Relaxed structures: C6H9BF3NO

In C6H9BF3NO, every B atom was replaced by Al, Ga, In or Tl. Each began in the structure of C6H9BF3NO, and the atoms and the lattice relaxed within its symmetry.

C6H9BF3NO (P21/c), relaxed in r2SCAN+D3(BJ) (our DFT code) (doubtful: two programs disagree under rVV10):
{"group": "P2_1/c", "cell": {"a": 7.507, "b": 7.366, "c": 13.345, "beta": 91.89}, "sites": [["B", "4e", 0.2211, 0.0583, 0.836], ["C", "4e", 0.1709, 0.679, 0.0511], ["C", "4e", 0.2941, 0.1946, 0.0168], ["C", "4e", 0.3494, 0.1563, 0.9196], ["C", "4e", 0.3601, 0.7224, 0.0321], ["C", "4e", 0.4114, 0.2284, 0.5856], ["C", "4e", 0.4762, 0.7008, 0.6031], ["F", "4e", 0.0907, 0.5506, 0.3786], ["F", "4e", 0.1283, 0.1944, 0.7751], ["F", "4e", 0.3216, 0.5457, 0.2705], ["H", "4e", 0.1003, 0.6958, 0.568], ["H", "4e", 0.1009, 0.6266, 0.771], ["H", "4e", 0.1056, 0.6149, 0.9863], ["H", "4e", 0.1616, 0.1602, 0.0401], ["H", "4e", 0.1631, 0.5912, 0.1165], ["H", "4e", 0.1737, 0.0688, 0.2827], ["H", "4e", 0.3338, 0.6363, 0.8851], ["H", "4e", 0.3787, 0.1962, 0.6617], ["H", "4e", 0.4242, 0.671, 0.676], ["N", "4e", 0.4212, 0.6894, 0.9403], ["O", "4e", 0.2063, 0.5579, 0.7907]]}

C6H9BF3NO (P21/c), relaxed in rVV10 (our DFT code) (doubtful: two programs disagree under rVV10):
{"group": "P2_1/c", "cell": {"a": 7.49, "b": 7.431, "c": 13.426, "beta": 91.27}, "sites": [["B", "4e", 0.2214, 0.0595, 0.8366], ["C", "4e", 0.1691, 0.6757, 0.0512], ["C", "4e", 0.2917, 0.1919, 0.0174], ["C", "4e", 0.3488, 0.156, 0.9199], ["C", "4e", 0.3596, 0.7206, 0.0317], ["C", "4e", 0.4081, 0.2311, 0.5865], ["C", "4e", 0.4751, 0.7023, 0.6028], ["F", "4e", 0.088, 0.5501, 0.3792], ["F", "4e", 0.127, 0.1976, 0.7759], ["F", "4e", 0.3232, 0.5434, 0.2694], ["H", "4e", 0.0958, 0.7, 0.5675], ["H", "4e", 0.099, 0.6266, 0.7706], ["H", "4e", 0.1052, 0.6099, 0.9868], ["H", "4e", 0.158, 0.1559, 0.0408], ["H", "4e", 0.1611, 0.5891, 0.1172], ["H", "4e", 0.1738, 0.069, 0.2825], ["H", "4e", 0.3354, 0.6366, 0.8841], ["H", "4e", 0.3734, 0.2006, 0.6627], ["H", "4e", 0.4215, 0.6741, 0.676], ["N", "4e", 0.4228, 0.6896, 0.9394], ["O", "4e", 0.2063, 0.5584, 0.7901]]}

C6H9BF3NO (P21/c), relaxed in HSE06+D3(BJ) (our DFT code):
{"group": "P2_1/c", "cell": {"a": 7.545, "b": 7.542, "c": 13.519, "beta": 92.13}, "sites": [["B", "4e", 0.2201, 0.0688, 0.8371], ["C", "4e", 0.1744, 0.6783, 0.0489], ["C", "4e", 0.2959, 0.1943, 0.0168], ["C", "4e", 0.3501, 0.1598, 0.9207], ["C", "4e", 0.3617, 0.7223, 0.0301], ["C", "4e", 0.4123, 0.2318, 0.5851], ["C", "4e", 0.4768, 0.7038, 0.6008], ["F", "4e", 0.0913, 0.5372, 0.3791], ["F", "4e", 0.1283, 0.2046, 0.78], ["F", "4e", 0.3171, 0.5307, 0.2709], ["H", "4e", 0.1006, 0.6297, 0.771], ["H", "4e", 0.1027, 0.7003, 0.565], ["H", "4e", 0.11, 0.6141, 0.9852], ["H", "4e", 0.1641, 0.1601, 0.0392], ["H", "4e", 0.1681, 0.5933, 0.1138], ["H", "4e", 0.1734, 0.0604, 0.2846], ["H", "4e", 0.3351, 0.6412, 0.8852], ["H", "4e", 0.3793, 0.2016, 0.6603], ["H", "4e", 0.4255, 0.6774, 0.6731], ["N", "4e", 0.422, 0.6927, 0.9397], ["O", "4e", 0.2042, 0.5633, 0.7929]]}

C6H9BF3NO (P21/c), relaxed in vdW-DF-C09 (SIESTA):
{"group": "P2_1/c", "cell": {"a": 7.47, "b": 7.116, "c": 13.27, "beta": 92.09}, "sites": [["B", "4e", 0.2197, 0.0435, 0.834], ["C", "4e", 0.1604, 0.68, 0.0524], ["C", "4e", 0.2915, 0.1961, 0.0171], ["C", "4e", 0.3479, 0.1486, 0.9184], ["C", "4e", 0.3535, 0.7228, 0.0326], ["C", "4e", 0.4132, 0.2193, 0.5865], ["C", "4e", 0.4721, 0.691, 0.6046], ["F", "4e", 0.0854, 0.5699, 0.3762], ["F", "4e", 0.1237, 0.1851, 0.7698], ["F", "4e", 0.3231, 0.5643, 0.2678], ["H", "4e", 0.0892, 0.6854, 0.571], ["H", "4e", 0.0923, 0.6135, 0.9845], ["H", "4e", 0.099, 0.6199, 0.773], ["H", "4e", 0.1522, 0.5849, 0.1199], ["H", "4e", 0.1537, 0.1624, 0.0422], ["H", "4e", 0.1743, 0.0878, 0.2842], ["H", "4e", 0.3235, 0.6209, 0.8818], ["H", "4e", 0.3789, 0.1794, 0.665], ["H", "4e", 0.4169, 0.6515, 0.6791], ["N", "4e", 0.4156, 0.6808, 0.9397], ["O", "4e", 0.2091, 0.5471, 0.7915]]}

C6H9AlF3NO (P21/c), relaxed in rVV10 (our DFT code) (doubtful: two programs disagree under rVV10):
{"group": "P2_1/c", "cell": {"a": 7.738, "b": 7.565, "c": 14.057, "beta": 90.96}, "sites": [["Al", "4e", 0.2172, 0.5611, 0.6616], ["C", "4e", 0.1628, 0.1733, 0.4519], ["C", "4e", 0.3134, 0.7073, 0.4696], ["C", "4e", 0.3474, 0.2149, 0.4755], ["C", "4e", 0.3662, 0.6718, 0.5646], ["C", "4e", 0.429, 0.7217, 0.906], ["C", "4e", 0.4617, 0.2125, 0.9102], ["F", "4e", 0.063, 0.0727, 0.1132], ["F", "4e", 0.1119, 0.7201, 0.7281], ["F", "4e", 0.3441, 0.0513, 0.2409], ["H", "4e", 0.0909, 0.2023, 0.9427], ["H", "4e", 0.1008, 0.1438, 0.7233], ["H", "4e", 0.1026, 0.0978, 0.5089], ["H", "4e", 0.1544, 0.1, 0.3847], ["H", "4e", 0.1658, 0.5526, 0.2211], ["H", "4e", 0.1831, 0.6769, 0.4436], ["H", "4e", 0.3217, 0.1339, 0.6168], ["H", "4e", 0.3979, 0.6906, 0.8324], ["H", "4e", 0.4107, 0.1873, 0.8387], ["N", "4e", 0.4067, 0.1845, 0.5654], ["O", "4e", 0.2015, 0.0702, 0.7092]]}

C6H9AlF3NO (P21/c), relaxed in optPBE-vdW (VASP):
{"group": "P2_1/c", "cell": {"a": 7.771, "b": 7.677, "c": 14.151, "beta": 91.02}, "sites": [["Al", "4e", 0.2252, 0.5546, 0.6623], ["C", "4e", 0.16, 0.1773, 0.4486], ["C", "4e", 0.3163, 0.7125, 0.4727], ["C", "4e", 0.3444, 0.2168, 0.4727], ["C", "4e", 0.3703, 0.6693, 0.5659], ["C", "4e", 0.4307, 0.7129, 0.9106], ["C", "4e", 0.4574, 0.2065, 0.9091], ["F", "4e", 0.0691, 0.0755, 0.1143], ["F", "4e", 0.1228, 0.708, 0.7318], ["F", "4e", 0.3565, 0.0595, 0.2377], ["H", "4e", 0.0926, 0.2002, 0.9324], ["H", "4e", 0.0952, 0.1315, 0.7174], ["H", "4e", 0.0956, 0.1134, 0.5075], ["H", "4e", 0.1524, 0.0946, 0.3853], ["H", "4e", 0.1658, 0.5605, 0.2189], ["H", "4e", 0.186, 0.6852, 0.4467], ["H", "4e", 0.3213, 0.1262, 0.6108], ["H", "4e", 0.3989, 0.6771, 0.8382], ["H", "4e", 0.4056, 0.1752, 0.839], ["N", "4e", 0.405, 0.1791, 0.5608], ["O", "4e", 0.1953, 0.0599, 0.7021]]}

C6H9AlF3NO (P21/c), relaxed in HSE06+D3(BJ) (our DFT code):
{"group": "P2_1/c", "cell": {"a": 7.754, "b": 7.634, "c": 14.215, "beta": 90.21}, "sites": [["Al", "4e", 0.2146, 0.5693, 0.6612], ["C", "4e", 0.1675, 0.1741, 0.4546], ["C", "4e", 0.3156, 0.707, 0.4714], ["C", "4e", 0.3501, 0.2148, 0.4766], ["C", "4e", 0.3663, 0.6749, 0.5647], ["C", "4e", 0.4309, 0.7242, 0.9085], ["C", "4e", 0.464, 0.2164, 0.9114], ["F", "4e", 0.0647, 0.0614, 0.1135], ["F", "4e", 0.1097, 0.7281, 0.7232], ["F", "4e", 0.336, 0.0388, 0.2399], ["H", "4e", 0.0961, 0.2034, 0.9476], ["H", "4e", 0.1014, 0.1479, 0.7208], ["H", "4e", 0.1084, 0.0973, 0.5102], ["H", "4e", 0.1593, 0.1046, 0.3878], ["H", "4e", 0.1624, 0.5452, 0.2157], ["H", "4e", 0.1869, 0.6763, 0.4464], ["H", "4e", 0.3226, 0.1387, 0.6149], ["H", "4e", 0.4004, 0.6946, 0.8361], ["H", "4e", 0.4147, 0.195, 0.841], ["N", "4e", 0.4075, 0.1875, 0.5644], ["O", "4e", 0.1971, 0.0743, 0.7029]]}

C6H9AlF3NO (P21/c), relaxed in vdW-DF-C09 (SIESTA):
{"group": "P2_1/c", "cell": {"a": 7.674, "b": 7.302, "c": 13.823, "beta": 90.59}, "sites": [["Al", "4e", 0.2261, 0.5353, 0.6631], ["C", "4e", 0.1473, 0.1837, 0.4438], ["C", "4e", 0.3161, 0.7231, 0.4712], ["C", "4e", 0.3347, 0.2203, 0.471], ["C", "4e", 0.3691, 0.662, 0.5656], ["C", "4e", 0.4377, 0.693, 0.9098], ["C", "4e", 0.4529, 0.1915, 0.9078], ["F", "4e", 0.0613, 0.1004, 0.1185], ["F", "4e", 0.1227, 0.6916, 0.7406], ["F", "4e", 0.3648, 0.0827, 0.2387], ["H", "4e", 0.0764, 0.1167, 0.505], ["H", "4e", 0.0816, 0.1823, 0.9257], ["H", "4e", 0.0875, 0.1183, 0.7145], ["H", "4e", 0.1421, 0.0943, 0.3773], ["H", "4e", 0.1645, 0.5844, 0.219], ["H", "4e", 0.1803, 0.7017, 0.4426], ["H", "4e", 0.3041, 0.1061, 0.6127], ["H", "4e", 0.3997, 0.1452, 0.8359], ["H", "4e", 0.4063, 0.6414, 0.8355], ["N", "4e", 0.3939, 0.1664, 0.5602], ["O", "4e", 0.1933, 0.0443, 0.7005]]}

C6H9GaF3NO (P21/c), relaxed in rVV10 (our DFT code) (doubtful: two programs disagree under rVV10):
{"group": "P2_1/c", "cell": {"a": 7.698, "b": 7.624, "c": 13.862, "beta": 91.89}, "sites": [["C", "4e", 0.1475, 0.1788, 0.4465], ["C", "4e", 0.3222, 0.7206, 0.4667], ["C", "4e", 0.3331, 0.2162, 0.4737], ["C", "4e", 0.3792, 0.6729, 0.5608], ["C", "4e", 0.4392, 0.7029, 0.9057], ["C", "4e", 0.4476, 0.2048, 0.9105], ["F", "4e", 0.0539, 0.082, 0.1117], ["F", "4e", 0.1226, 0.7095, 0.7392], ["F", "4e", 0.3644, 0.0717, 0.2411], ["Ga", "4e", 0.2319, 0.5566, 0.6552], ["H", "4e", 0.0792, 0.1204, 0.5066], ["H", "4e", 0.0831, 0.1976, 0.9259], ["H", "4e", 0.0849, 0.1274, 0.7193], ["H", "4e", 0.1406, 0.0915, 0.3834], ["H", "4e", 0.1598, 0.5651, 0.2232], ["H", "4e", 0.1901, 0.6954, 0.4394], ["H", "4e", 0.3083, 0.1201, 0.6142], ["H", "4e", 0.3963, 0.1692, 0.8389], ["H", "4e", 0.4067, 0.661, 0.8325], ["N", "4e", 0.3943, 0.1733, 0.5635], ["O", "4e", 0.1879, 0.0565, 0.705]]}

C6H9GaF3NO (P21/c), relaxed in optPBE-vdW (VASP):
{"group": "P2_1/c", "cell": {"a": 7.771, "b": 7.731, "c": 14.004, "beta": 91.63}, "sites": [["C", "4e", 0.1519, 0.1764, 0.4468], ["C", "4e", 0.3236, 0.7195, 0.4679], ["C", "4e", 0.3356, 0.2151, 0.4736], ["C", "4e", 0.3797, 0.6733, 0.5611], ["C", "4e", 0.4393, 0.7046, 0.9072], ["C", "4e", 0.4488, 0.2062, 0.9109], ["F", "4e", 0.0591, 0.0798, 0.1115], ["F", "4e", 0.1251, 0.7084, 0.7382], ["F", "4e", 0.3672, 0.069, 0.2392], ["Ga", "4e", 0.2342, 0.5579, 0.6551], ["H", "4e", 0.0846, 0.1181, 0.5065], ["H", "4e", 0.087, 0.2023, 0.9265], ["H", "4e", 0.0872, 0.1259, 0.718], ["H", "4e", 0.1462, 0.0901, 0.3844], ["H", "4e", 0.1614, 0.5639, 0.222], ["H", "4e", 0.1929, 0.6939, 0.441], ["H", "4e", 0.3116, 0.1208, 0.6124], ["H", "4e", 0.3982, 0.1715, 0.84], ["H", "4e", 0.4075, 0.665, 0.8345], ["N", "4e", 0.3963, 0.1737, 0.5625], ["O", "4e", 0.1882, 0.0555, 0.7029]]}

C6H9GaF3NO (P21/c), relaxed in HSE06+D3(BJ) (our DFT code):
{"group": "P2_1/c", "cell": {"a": 7.722, "b": 7.691, "c": 14.077, "beta": 90.91}, "sites": [["C", "4e", 0.1584, 0.1736, 0.4537], ["C", "4e", 0.3215, 0.7124, 0.4667], ["C", "4e", 0.3415, 0.2131, 0.4779], ["C", "4e", 0.375, 0.6771, 0.5602], ["C", "4e", 0.4375, 0.7166, 0.9049], ["C", "4e", 0.4553, 0.2158, 0.9133], ["F", "4e", 0.0557, 0.066, 0.1108], ["F", "4e", 0.1142, 0.7262, 0.7298], ["F", "4e", 0.3486, 0.0507, 0.241], ["Ga", "4e", 0.2255, 0.5699, 0.6549], ["H", "4e", 0.0899, 0.2043, 0.9415], ["H", "4e", 0.0905, 0.1403, 0.7202], ["H", "4e", 0.096, 0.1047, 0.5111], ["H", "4e", 0.1514, 0.0982, 0.3883], ["H", "4e", 0.1572, 0.5504, 0.2181], ["H", "4e", 0.192, 0.6828, 0.4408], ["H", "4e", 0.3141, 0.1324, 0.6168], ["H", "4e", 0.4061, 0.1913, 0.8421], ["H", "4e", 0.4062, 0.6833, 0.8323], ["N", "4e", 0.3999, 0.182, 0.5663], ["O", "4e", 0.1874, 0.0683, 0.7021]]}

C6H9GaF3NO (P21/c), relaxed in vdW-DF-C09 (SIESTA):
{"group": "P2_1/c", "cell": {"a": 7.712, "b": 7.343, "c": 13.719, "beta": 91.08}, "sites": [["C", "4e", 0.142, 0.182, 0.4424], ["C", "4e", 0.3239, 0.7305, 0.4663], ["C", "4e", 0.3277, 0.2171, 0.4722], ["C", "4e", 0.378, 0.6691, 0.5609], ["C", "4e", 0.4461, 0.1948, 0.9096], ["C", "4e", 0.4467, 0.6857, 0.9061], ["F", "4e", 0.0521, 0.0975, 0.1148], ["F", "4e", 0.1237, 0.6969, 0.7446], ["F", "4e", 0.3699, 0.0866, 0.2388], ["Ga", "4e", 0.2328, 0.5443, 0.6547], ["H", "4e", 0.0679, 0.1214, 0.504], ["H", "4e", 0.0804, 0.1846, 0.9202], ["H", "4e", 0.081, 0.1188, 0.7159], ["H", "4e", 0.1384, 0.0888, 0.3769], ["H", "4e", 0.1585, 0.5831, 0.2219], ["H", "4e", 0.1885, 0.7098, 0.4369], ["H", "4e", 0.2946, 0.1031, 0.6154], ["H", "4e", 0.3949, 0.147, 0.8368], ["H", "4e", 0.4158, 0.6308, 0.8316], ["N", "4e", 0.3857, 0.1615, 0.5622], ["O", "4e", 0.1865, 0.0448, 0.7021]]}

C6H9InF3NO (P21/c), relaxed in rVV10 (our DFT code) (doubtful: two programs disagree under rVV10):
{"group": "P2_1/c", "cell": {"a": 7.969, "b": 8.696, "c": 12.357, "beta": 91.97}, "sites": [["C", "4e", 0.1945, 0.6241, 0.9258], ["C", "4e", 0.3472, 0.2346, 0.4004], ["C", "4e", 0.3528, 0.6712, 0.9845], ["C", "4e", 0.3777, 0.1959, 0.0017], ["C", "4e", 0.469, 0.1403, 0.3583], ["C", "4e", 0.4711, 0.7287, 0.4415], ["F", "4e", 0.011, 0.6268, 0.5544], ["F", "4e", 0.0668, 0.1673, 0.2], ["F", "4e", 0.33, 0.5795, 0.684], ["H", "4e", 0.0743, 0.5439, 0.2374], ["H", "4e", 0.1029, 0.7178, 0.927], ["H", "4e", 0.1119, 0.1314, 0.7094], ["H", "4e", 0.1386, 0.5228, 0.963], ["H", "4e", 0.2197, 0.6003, 0.8406], ["H", "4e", 0.2301, 0.2485, 0.8544], ["H", "4e", 0.2943, 0.5464, 0.1226], ["H", "4e", 0.4419, 0.6805, 0.3617], ["H", "4e", 0.4524, 0.0785, 0.2818], ["In", "4e", 0.1879, 0.0521, 0.0758], ["N", "4e", 0.387, 0.6119, 0.0843], ["O", "4e", 0.1594, 0.0267, 0.7088]]}

C6H9InF3NO (P21/c), relaxed in optPBE-vdW (VASP):
{"group": "P2_1/c", "cell": {"a": 7.923, "b": 8.748, "c": 12.669, "beta": 92.39}, "sites": [["C", "4e", 0.1932, 0.6157, 0.9313], ["C", "4e", 0.3466, 0.2444, 0.4022], ["C", "4e", 0.3537, 0.668, 0.9863], ["C", "4e", 0.378, 0.1942, 0.0035], ["C", "4e", 0.4669, 0.151, 0.3586], ["C", "4e", 0.4705, 0.7336, 0.4414], ["F", "4e", 0.0102, 0.6244, 0.5543], ["F", "4e", 0.0647, 0.1729, 0.1957], ["F", "4e", 0.3266, 0.5773, 0.686], ["H", "4e", 0.0783, 0.5509, 0.2388], ["H", "4e", 0.0917, 0.6963, 0.9476], ["H", "4e", 0.1126, 0.1228, 0.7083], ["H", "4e", 0.1555, 0.5026, 0.9596], ["H", "4e", 0.2086, 0.6117, 0.8456], ["H", "4e", 0.2296, 0.2333, 0.8571], ["H", "4e", 0.2978, 0.5522, 0.1245], ["H", "4e", 0.4397, 0.6919, 0.3618], ["H", "4e", 0.4497, 0.0951, 0.2821], ["In", "4e", 0.1877, 0.0536, 0.0781], ["N", "4e", 0.3894, 0.6162, 0.0856], ["O", "4e", 0.162, 0.0195, 0.7096]]}

C6H9InF3NO (P21/c), relaxed in HSE06+D3(BJ) (our DFT code):
{"group": "P2_1/c", "cell": {"a": 7.875, "b": 8.737, "c": 12.587, "beta": 90.91}, "sites": [["C", "4e", 0.2051, 0.6165, 0.9343], ["C", "4e", 0.3472, 0.2444, 0.3961], ["C", "4e", 0.3609, 0.6682, 0.9911], ["C", "4e", 0.372, 0.1947, 0.9975], ["C", "4e", 0.4695, 0.1514, 0.3539], ["C", "4e", 0.4801, 0.7346, 0.4472], ["F", "4e", 0.016, 0.6234, 0.5501], ["F", "4e", 0.0538, 0.1734, 0.1899], ["F", "4e", 0.3206, 0.5621, 0.6827], ["H", "4e", 0.0729, 0.5462, 0.2372], ["H", "4e", 0.101, 0.1252, 0.7029], ["H", "4e", 0.1061, 0.702, 0.9431], ["H", "4e", 0.1588, 0.5091, 0.9665], ["H", "4e", 0.2295, 0.6033, 0.8498], ["H", "4e", 0.2331, 0.2333, 0.85], ["H", "4e", 0.2973, 0.5516, 0.127], ["H", "4e", 0.4544, 0.6937, 0.3675], ["H", "4e", 0.4554, 0.0951, 0.2776], ["In", "4e", 0.1816, 0.0575, 0.0748], ["N", "4e", 0.3904, 0.6171, 0.0899], ["O", "4e", 0.1517, 0.024, 0.7037]]}

C6H9InF3NO (P21/c), relaxed in vdW-DF-C09 (SIESTA):
{"group": "P2_1/c", "cell": {"a": 7.871, "b": 8.515, "c": 12.131, "beta": 91.26}, "sites": [["C", "4e", 0.1775, 0.6181, 0.9285], ["C", "4e", 0.3424, 0.6643, 0.9844], ["C", "4e", 0.3485, 0.2288, 0.4027], ["C", "4e", 0.3827, 0.1946, 0.0051], ["C", "4e", 0.4607, 0.7288, 0.4386], ["C", "4e", 0.471, 0.1263, 0.3594], ["F", "4e", 0.0021, 0.124, 0.94], ["F", "4e", 0.0648, 0.1631, 0.2044], ["F", "4e", 0.3228, 0.5963, 0.6863], ["H", "4e", 0.0747, 0.5399, 0.2396], ["H", "4e", 0.0753, 0.702, 0.9542], ["H", "4e", 0.112, 0.143, 0.7109], ["H", "4e", 0.1388, 0.0036, 0.4538], ["H", "4e", 0.1913, 0.6234, 0.8363], ["H", "4e", 0.2258, 0.2458, 0.356], ["H", "4e", 0.2832, 0.5295, 0.1281], ["H", "4e", 0.4267, 0.6768, 0.356], ["H", "4e", 0.4485, 0.0559, 0.2818], ["In", "4e", 0.1917, 0.0461, 0.0768], ["N", "4e", 0.3806, 0.5983, 0.0845], ["O", "4e", 0.1622, 0.0347, 0.7104]]}

C6H9TlF3NO (P21/c), relaxed in rVV10 (our DFT code):
{"group": "P2_1/c", "cell": {"a": 7.984, "b": 8.502, "c": 12.302, "beta": 92.89}, "sites": [["C", "4e", 0.1679, 0.6464, 0.9257], ["C", "4e", 0.3351, 0.6838, 0.9784], ["C", "4e", 0.3495, 0.2275, 0.4155], ["C", "4e", 0.3903, 0.1973, 0.0139], ["C", "4e", 0.4532, 0.7179, 0.4321], ["C", "4e", 0.4717, 0.1341, 0.3713], ["F", "4e", 0.0053, 0.6222, 0.5747], ["F", "4e", 0.085, 0.1658, 0.224], ["F", "4e", 0.352, 0.5989, 0.7037], ["H", "4e", 0.0757, 0.5494, 0.2331], ["H", "4e", 0.077, 0.6185, 0.9866], ["H", "4e", 0.121, 0.7442, 0.875], ["H", "4e", 0.1306, 0.1289, 0.7209], ["H", "4e", 0.1788, 0.5458, 0.8703], ["H", "4e", 0.228, 0.2401, 0.3723], ["H", "4e", 0.2864, 0.5514, 0.1175], ["H", "4e", 0.4184, 0.6619, 0.3545], ["H", "4e", 0.4504, 0.0664, 0.2962], ["N", "4e", 0.3778, 0.6151, 0.0755], ["O", "4e", 0.1686, 0.0194, 0.7112], ["Tl", "4e", 0.2041, 0.0455, 0.0853]]}

C6H9TlF3NO (P21/c), relaxed in optPBE-vdW (VASP):
{"group": "P2_1/c", "cell": {"a": 8.03, "b": 8.595, "c": 12.47, "beta": 92.63}, "sites": [["C", "4e", 0.1718, 0.6496, 0.9272], ["C", "4e", 0.3388, 0.6855, 0.9786], ["C", "4e", 0.3475, 0.2286, 0.4173], ["C", "4e", 0.3874, 0.1976, 0.0148], ["C", "4e", 0.4569, 0.7181, 0.4323], ["C", "4e", 0.4695, 0.1369, 0.3733], ["F", "4e", 0.0071, 0.6179, 0.5767], ["F", "4e", 0.0858, 0.1679, 0.2227], ["F", "4e", 0.3535, 0.595, 0.7014], ["H", "4e", 0.0777, 0.5521, 0.2314], ["H", "4e", 0.0812, 0.6233, 0.9879], ["H", "4e", 0.1265, 0.747, 0.8773], ["H", "4e", 0.1323, 0.1242, 0.7191], ["H", "4e", 0.1815, 0.5497, 0.8728], ["H", "4e", 0.227, 0.2413, 0.3748], ["H", "4e", 0.29, 0.5556, 0.116], ["H", "4e", 0.4226, 0.6626, 0.3559], ["H", "4e", 0.4495, 0.0713, 0.2987], ["N", "4e", 0.381, 0.6181, 0.0745], ["O", "4e", 0.169, 0.0159, 0.7083], ["Tl", "4e", 0.2036, 0.0477, 0.0867]]}

C6H9TlF3NO (P21/c), relaxed in HSE06+D3(BJ) (our DFT code):
{"group": "P2_1/c", "cell": {"a": 7.947, "b": 8.562, "c": 12.42, "beta": 91.87}, "sites": [["C", "4e", 0.1782, 0.6502, 0.9323], ["C", "4e", 0.3443, 0.6851, 0.9837], ["C", "4e", 0.3446, 0.2284, 0.4131], ["C", "4e", 0.3811, 0.1986, 0.0106], ["C", "4e", 0.4637, 0.7201, 0.4373], ["C", "4e", 0.4678, 0.1371, 0.3695], ["F", "4e", 0.009, 0.6113, 0.577], ["F", "4e", 0.0784, 0.1713, 0.2165], ["F", "4e", 0.3496, 0.5809, 0.6978], ["H", "4e", 0.0727, 0.5521, 0.2301], ["H", "4e", 0.0862, 0.6223, 0.9922], ["H", "4e", 0.1224, 0.1235, 0.7136], ["H", "4e", 0.1334, 0.7476, 0.8833], ["H", "4e", 0.1895, 0.5519, 0.8772], ["H", "4e", 0.2247, 0.2412, 0.3704], ["H", "4e", 0.2911, 0.5558, 0.1193], ["H", "4e", 0.4314, 0.6657, 0.3608], ["H", "4e", 0.4483, 0.0712, 0.2953], ["N", "4e", 0.3838, 0.6187, 0.0789], ["O", "4e", 0.1583, 0.0166, 0.7012], ["Tl", "4e", 0.1996, 0.053, 0.0847]]}

C6H9TlF3NO (P21/c), relaxed in vdW-DF-C09 (SIESTA):
{"group": "P2_1/c", "cell": {"a": 7.907, "b": 8.317, "c": 12.098, "beta": 91.82}, "sites": [["C", "4e", 0.1566, 0.6436, 0.9276], ["C", "4e", 0.3276, 0.6794, 0.9793], ["C", "4e", 0.3501, 0.2214, 0.4162], ["C", "4e", 0.3923, 0.1955, 0.0152], ["C", "4e", 0.4467, 0.7153, 0.4312], ["C", "4e", 0.4748, 0.1204, 0.3717], ["F", "4e", 0.0051, 0.1196, 0.9225], ["F", "4e", 0.082, 0.1617, 0.2292], ["F", "4e", 0.3424, 0.6116, 0.706], ["H", "4e", 0.06, 0.6292, 0.9932], ["H", "4e", 0.0749, 0.5453, 0.2342], ["H", "4e", 0.1169, 0.7411, 0.868], ["H", "4e", 0.1295, 0.141, 0.7225], ["H", "4e", 0.1633, 0.5295, 0.8775], ["H", "4e", 0.2241, 0.2334, 0.3722], ["H", "4e", 0.2756, 0.5347, 0.1237], ["H", "4e", 0.4086, 0.6532, 0.3519], ["H", "4e", 0.4491, 0.0435, 0.2957], ["N", "4e", 0.3718, 0.6027, 0.0761], ["O", "4e", 0.1703, 0.0276, 0.7121], ["Tl", "4e", 0.2057, 0.0397, 0.0853]]}
